Relaxed structures: ZrO2

In ZrO2, every Zr atom was replaced by Sn or Hf. Each began in the structure of ZrO2, and the atoms and the lattice relaxed within its symmetry.

HfO2 (P42/mnm), relaxed in MS2 (VASP):
{"group": "P4_2/mnm", "cell": {"a": 4.812, "c": 3.199}, "sites": [["Hf", "2a", 0, 0, 0], ["O", "4g", 0.1949, 0.1949, 0.5]]}

SnO2 (P42/mnm), held on the lattice of ZrO2, relaxed in PBEsol (VASP):
{"group": "P4_2/mnm", "cell": {"a": 4.854, "c": 3.243}, "sites": [["O", "4g", 0.1928, 0.1928, 0.5], ["Sn", "2a", 0, 0, 0]]}

SnO2 (P42/mnm), held on the lattice of ZrO2, relaxed in MS2 (VASP):
{"group": "P4_2/mnm", "cell": {"a": 4.868, "c": 3.254}, "sites": [["O", "4g", 0.1925, 0.1925, 0.5], ["Sn", "2a", 0, 0, 0]]}
